Computed properties of GaSbSeTe2 (Imm2)

This crystal was built from BiSbSeTe2 (Imm2; itself made from Sb2Te3 by substitution) by replacing Bi by Ga.

VASP relaxed the cell in PBEsol, with PBE PAW potentials (Ga_d, Se, Sb, Te), a 450 eV cutoff, Gaussian smearing of 0.1 eV. A copy was also relaxed with the machine-learned potential MACE-MPA-0.

Computing times, on virtual CPUs of a shared server
Method | k-points | One run
PBEsol (VASP) | 8×8×8 | 2.9 min on 4 CPUs
MACE-MPA-0 | n/a | under 1 s on 1 CPU
One run is the wall time to compute the 10-atom cell from scratch, at fixed geometry with those k-points, plus any analysis of its bands, orbitals and charges, which differs between methods.

A machine-learned potential finds that this structure, once disturbed, distorts and gains at least 9 meV per atom. The density of states is a broadened average over interpolated bands, and can be 20% or more from the value at the Fermi level itself.

data_GaSbSeTe2
_symmetry_space_group_name_H-M 'Imm2'
_symmetry_Int_Tables_number 44
_cell_length_a 4.131
_cell_length_b 5.991
_cell_length_c 21.438
_cell_angle_alpha 90
_cell_angle_beta 90
_cell_angle_gamma 90
loop_
_atom_site_label
_atom_site_fract_x
_atom_site_fract_y
_atom_site_fract_z
Se1 0 0 0.3055
Se2 0.5 0 0.0028
Sb1 0.5 0 0.3955
Sb2 0.5 0 0.2009
Te1 0 0 0.8878
Te2 0 0 0.1023
Te3 0 0 0.6994
Te4 0 0 0.5056
Ga1 0 0.5 0.1008
Ga2 0 0.5 0.2993

Formation energy (eV/atom): PBEsol gives −0.115, MACE-MPA-0 gives −0.131
Volume per atom (Å³): PBEsol gives 26.53, MACE-MPA-0 gives 28.13
Density of states at E_F (states/eV per atom): PBEsol gives 0.35

It has no band gap in PBEsol.

At 0 K, MACE-MPA-0 finds it unstable, with imaginary vibration at the zone centre (down to 80i cm⁻¹).